Relaxed structures: V2In

In V2In, every V atom was replaced by Cr or Ta. Each began in the structure of V2In, and the atoms and the lattice relaxed within its symmetry.

V2In (I4/mmm), relaxed in vdW-DF3-opt1 (Quantum ESPRESSO):
{"group": "I4/mmm", "cell": {"a": 3.167, "c": 9.331}, "sites": [["In", "2a", 0, 0, 0], ["V", "4e", 0, 0, 0.307]]}

V2In (I4/mmm), relaxed in LDA (VASP):
{"group": "I4/mmm", "cell": {"a": 3.135, "c": 9.232}, "sites": [["In", "2a", 0, 0, 0], ["V", "4e", 0, 0, 0.307]]}

Cr2In (I4/mmm), relaxed in vdW-DF3-opt1 (Quantum ESPRESSO):
{"group": "I4/mmm", "cell": {"a": 3.011, "c": 9.384}, "sites": [["Cr", "4e", 0, 0, 0.3062], ["In", "2a", 0, 0, 0]]}

Cr2In (I4/mmm), relaxed in LDA (VASP):
{"group": "I4/mmm", "cell": {"a": 2.972, "c": 9.304}, "sites": [["Cr", "4e", 0, 0, 0.3057], ["In", "2a", 0, 0, 0]]}

Cr2In (I4/mmm), relaxed in r2SCAN+rVV10 (our DFT code):
{"group": "I4/mmm", "cell": {"a": 3.014, "c": 9.392}, "sites": [["Cr", "4e", 0, 0, 0.3067], ["In", "2a", 0, 0, 0]]}

Ta2In (I4/mmm), relaxed in LDA (VASP):
{"group": "I4/mmm", "cell": {"a": 3.452, "c": 9.251}, "sites": [["In", "2a", 0, 0, 0], ["Ta", "4e", 0, 0, 0.321]]}

Ta2In (I4/mmm), relaxed in r2SCAN+rVV10 (our DFT code):
{"group": "I4/mmm", "cell": {"a": 3.481, "c": 9.366}, "sites": [["In", "2a", 0, 0, 0], ["Ta", "4e", 0, 0, 0.3207]]}

Ta2In (I4/mmm), held on the lattice of V2In, relaxed in r2SCAN (our DFT code):
{"group": "I4/mmm", "cell": {"a": 3.185, "c": 9.388}, "sites": [["In", "2a", 0, 0, 0], ["Ta", "4e", 0, 0, 0.3235]]}

Ta2In (I4/mmm), held on the lattice of V2In, relaxed in PBEsol (our DFT code):
{"group": "I4/mmm", "cell": {"a": 3.164, "c": 9.316}, "sites": [["In", "2a", 0, 0, 0], ["Ta", "4e", 0, 0, 0.3243]]}

Ta2In (I4/mmm), held on the lattice of V2In, relaxed in LDA (VASP):
{"group": "I4/mmm", "cell": {"a": 3.135, "c": 9.232}, "sites": [["In", "2a", 0, 0, 0], ["Ta", "4e", 0, 0, 0.3248]]}

Ta2In (I4/mmm), held on the lattice of V2In, relaxed in r2SCAN+rVV10 (our DFT code):
{"group": "I4/mmm", "cell": {"a": 3.176, "c": 9.344}, "sites": [["In", "2a", 0, 0, 0], ["Ta", "4e", 0, 0, 0.3239]]}

Ta2In (I4/mmm), held on the lattice of V2In, relaxed in HSE06 (our DFT code):
{"group": "I4/mmm", "cell": {"a": 3.161, "c": 9.441}, "sites": [["In", "2a", 0, 0, 0], ["Ta", "4e", 0, 0, 0.3231]]}
